Crystal record: InSc3O6 (Pm)

InSc3O6 was built from GaAl3O6 (Pm; itself made from Al2O3 by substitution) by replacing Ga by In, then replacing Al by Sc.

Method
Structure relaxed by r2SCAN in the program VASP. Also run on that structure: G0W0@PBEsol (VASP). Relaxed separately: PBE (GPAW) and the machine-learned potential SevenNet-0.

Computing times, on virtual CPUs of a shared server
Method | k-points | One run
r2SCAN (VASP) | 5×9×4 | not given
r2SCAN (GPAW) | 5×9×4 | 14 min on 8 CPUs
PBE (GPAW) | 5×9×4 | 5.1 min on 6 CPUs
rSCAN (GPAW) | 5×9×4 | 15 min on 8 CPUs
G0W0@PBEsol (VASP) | 2×4×2 | not given
SevenNet-0 | n/a | under 1 s on 1 CPU
One run is the wall time to compute the 10-atom cell from scratch, at fixed geometry with those k-points, plus any analysis of its bands, orbitals and charges, which differs between methods.

The G0W0@PBEsol gap is rough, as its k-mesh is coarse.

Structure
The crystal is monoclinic (Pm). Its primitive cell in extended XYZ format, in Å:
10
Lattice="5.9668 0 -0.0068 0 3.4476 0 -1.9847 0 6.1383" pbc="T T T"
O 4.025 0 5.355
O 1.994 0 1.589
O 0.025 0 3.504
O 0.949 1.724 5.443
O 4.965 1.724 1.655
O 2.968 1.724 3.512
Sc 3.983 0 2.759
Sc 0.011 0 5.675
Sc 1.003 1.724 2.702
In 2.976 1.724 5.714

In has 5 O at 2.04 to 2.20 Å.

Properties
Property | r2SCAN | G0W0@PBEsol | PBE | SevenNet-0
Band gap (eV) | 3.31 | 4.17 | 2.72 | n/a
Formation energy (eV/atom) | −3.230 | n/a | −2.911 | −2.964
Volume per atom (Å³) | 12.62 | n/a | 12.78 | 12.90
Bulk modulus (GPa) | n/a | n/a | n/a | 151
Harmonic-mean electron mass (m_e) | 0.525 | n/a | 0.527 | n/a

In r2SCAN the gap is direct; the valence edge is mainly O p; the conduction edge is mainly In s, O p and O s.

Stability
At 0 K, SevenNet-0 finds no imaginary vibration in a supercell of 20 atoms.